Crystal record: IrRhZnAl (P-43m)

IrRhZnAl was built from IrRhZnAl (F-43m) by rearranging the Al and Zn atoms into a pattern of space group P-43m.

Our DFT code relaxed the cell in r2SCAN, with our DFT code's soft PAW datasets, plane waves to 500 eV, Gaussian smearing of 0.1 eV. That geometry also served for the hybrid HSE06 (our DFT code). A copy was also relaxed with PBEsol (our DFT code) and the machine-learned potential PET-OMAD-S.

Computing times, on virtual CPUs of a shared Intel Xeon server
Method | k-points | One run
r2SCAN (our DFT code) | 5×5×5 | 3.4 min on 1 CPU
r2SCAN (VASP) | 5×5×5 | not given
PBEsol (our DFT code) | 5×5×5 | 91 s on 1 CPU
SCAN (VASP) | 5×5×5 | not given
mTASK (VASP) | 5×5×5 | not given
HSE06 (our DFT code) | 5×5×5 | 4.6 min on 6 CPUs
PET-OMAD-S | n/a | under 1 s on 1 CPU
One run is the wall time to compute the 16-atom cell from scratch, at fixed geometry with those k-points, plus any analysis of its bands, orbitals and charges, which differs between methods.

HSE06 tends to make a metal's bands too wide and its moments too large, so a GGA is often nearer to measurement. The density of states is a broadened average over interpolated bands, and can be 20% or more from the value at the Fermi level itself.

The crystal is cubic (P-43m). Its primitive cell in extended XYZ format, in Å:
16
Lattice="0 -5.9743 0 -5.9743 0 0 0 0 -5.9743" pbc="T T T"
Al -4.481 -4.481 -4.481
Al -1.494 -4.481 -1.494
Al -4.481 -1.494 -1.494
Al -4.481 -4.481 -1.494
Zn -1.494 -1.494 -4.481
Zn -1.494 -1.494 -1.494
Zn -4.481 -1.494 -4.481
Zn -1.494 -4.481 -4.481
Rh -5.965 -5.965 -0.01
Rh -2.997 -5.965 -2.977
Rh -5.965 -2.997 -2.977
Rh -2.997 -2.997 -0.01
Ir -3.005 -3.005 -2.97
Ir -5.957 -3.005 -0.017
Ir -3.005 -5.957 -0.017
Ir -5.957 -5.957 -2.97

Method | Formation energy (eV/atom) | Volume per atom (Å³) | Bulk modulus (GPa) | Density of states within 0.4 eV of E_F (states/eV per atom)
r2SCAN | −0.768 | 13.33 | n/a | 0.27
HSE06 | n/a | n/a | n/a | 0.22
PBEsol | −0.684 | 13.22 | n/a | 0.31
PET-OMAD-S | −0.689 | 13.21 | 208 | n/a

It has no band gap in r2SCAN, and the states at the Fermi level are mainly Rh d and Ir d. It has none in HSE06 either.

At 0 K, PET-OMAD-S finds no imaginary vibration at the zone centre.